Crystal record: Pt4I5Br3 (P1)

This crystal was modelled from PtI2 (P21/c) by replacing 37.5% of the I by Br in an ordered pattern.

Structure relaxed by r2SCAN in our DFT code. Also run on that structure: the hybrid HSE06 (VASP). Relaxed separately: PBEsol (our DFT code).

Computing times, on virtual CPUs of a shared AMD EPYC server
Method | k-points | One run
r2SCAN (our DFT code) | 4×3×4 | 3.6 min on 1 CPU
PBEsol (our DFT code) | 4×3×4 | 2.2 min on 1 CPU
MGGAC (VASP) | 4×3×4 | not given
r2SCAN+SOC (our DFT code) | 4×3×4 | 5.3 min on 6 CPUs
HSE06 (VASP) | 2×2×2 | not given
One run is the wall time to compute the 12-atom cell from scratch, at fixed geometry with those k-points, plus any analysis of its bands, orbitals and charges, which differs between methods.

Spin-orbit coupling is left out of the properties listed below, though the crystal holds I and Pt. The formation energy's elemental references include the Br2 molecule and the I2 molecule.

data_Pt4I5Br3
_symmetry_space_group_name_H-M 'P1'
_symmetry_Int_Tables_number 1
_cell_length_a 6.612
_cell_length_b 6.896
_cell_length_c 8.875
_cell_angle_alpha 89.5
_cell_angle_beta 89.46
_cell_angle_gamma 77.25
loop_
_atom_site_label
_atom_site_fract_x
_atom_site_fract_y
_atom_site_fract_z
Br1 0.0104 0.7067 0.0599
I1 0.9813 0.2501 0.9284
I2 0.9889 0.7782 0.5674
I3 0.0216 0.2433 0.4261
Br2 0.4374 0.2627 0.6906
I4 0.5487 0.7501 0.3153
Br3 0.5614 0.2496 0.1885
I5 0.4492 0.7552 0.8247
Pt1 0.2315 0.0105 0.6332
Pt2 0.7744 0.0093 0.367
Pt3 0.7719 0.4928 0.1283
Pt4 0.2234 0.4915 0.8706

Band gap (eV): r2SCAN gives 1.39, HSE06 gives 2.22, PBEsol gives 1.01
Formation energy (eV/atom): r2SCAN gives −0.387, PBEsol gives −0.343
Volume per atom (Å³): r2SCAN gives 32.89, PBEsol gives 30.49
Mean static permittivity: r2SCAN gives 7.4

In r2SCAN the valence edge is mainly I p and Pt d; the conduction edge is mainly Pt d and I p. The machine-learned potential PET-OMat-S disagrees on the volume per atom, giving 37.76 Å³.

At 0 K, r2SCAN finds no imaginary vibration at the zone centre. Its r2SCAN energy of mixing from PtI2 and PtBr2 in the P21/c structure is +6 meV/atom.